Tetragonal LaNi2Ga2 from first principles

LaNi2Ga2 was built from YAg2Si2 (I4/mmm) by replacing Si by Ga, then replacing Y by La, then replacing Ag by Ni.

The geometry is from r2SCAN (our DFT code, 500 eV cutoff) under symmetry constraints. Values from the hybrid HSE06 (our DFT code) and PBEsol (our DFT code) follow a separate relaxation.

Computing times, on virtual CPUs of a shared AMD EPYC server
Method | k-points | One run
r2SCAN (our DFT code) | 9×9×9 | 33 s on 1 CPU
PBEsol (our DFT code) | 9×9×9 | 26 s on 1 CPU
revTPSS (VASP) | 9×9×9 | not given
HSE06 (our DFT code) | 7×7×7 | 34 s on 4 CPUs
PBEsol+DMFT (w2dynamics) | 10×10×10 | not given
One run is the wall time to compute the 5-atom cell from scratch, at fixed geometry with those k-points, plus any analysis of its bands, orbitals and charges, which differs between methods. DMFT's k-points and times are for primitive cells, which can have fewer atoms, and one run covers its bands and all the iterations of its loop.

A machine-learned potential finds that this structure, once disturbed, distorts and gains at least 20 meV per atom. The properties listed below are for a state with no moment on Ni. HSE06 tends to make a metal's bands too wide and its moments too large, so a GGA is often nearer to measurement. The density of states is a broadened average over interpolated bands, and can be 20% or more from the value at the Fermi level itself.

The crystal is tetragonal (I4/mmm). Its primitive cell in JSON:
{"lattice_angstrom": [[0.0, -4.2236, 0.0], [-4.2236, 0.0, 0.0], [2.1118, -2.1118, -4.9412]], "species": ["Ga", "Ga", "La", "Ni", "Ni"], "fractional": [[0.3601, 0.6399, 0.2799], [0.6399, 0.3601, 0.7201], [0.0, 0.0, 0.0], [0.75, 0.75, 0.5], [0.25, 0.25, 0.5]]}

Formation energy (eV/atom): r2SCAN gives −0.549, HSE06 gives −0.553, PBEsol gives −0.543
Volume per atom (Å³): r2SCAN gives 17.63, HSE06 gives 17.78, PBEsol gives 17.11
Density of states at E_F (states/eV per atom): r2SCAN gives 0.86, HSE06 gives 0.67, PBEsol gives 0.86
Highest phonon at Γ (cm⁻¹): r2SCAN gives 244, HSE06 gives 240, PBEsol gives 248

It has no band gap in r2SCAN, and the states at the Fermi level are mainly Ni d, Ga p and La d. It has none in HSE06 either. Dynamical mean-field theory (PBEsol+DMFT in w2dynamics; U = 8.5 eV and J = 0.93 eV on Ni d; no 4f states) describes the paramagnet at 600 K. Such results depend on U and J. The paramagnet is a Fermi liquid. It has a mass enhancement of 1.2 and no large unscreened d moment.

At 0 K, r2SCAN finds no imaginary vibration at the zone centre, though PBEsol finds it unstable against strain.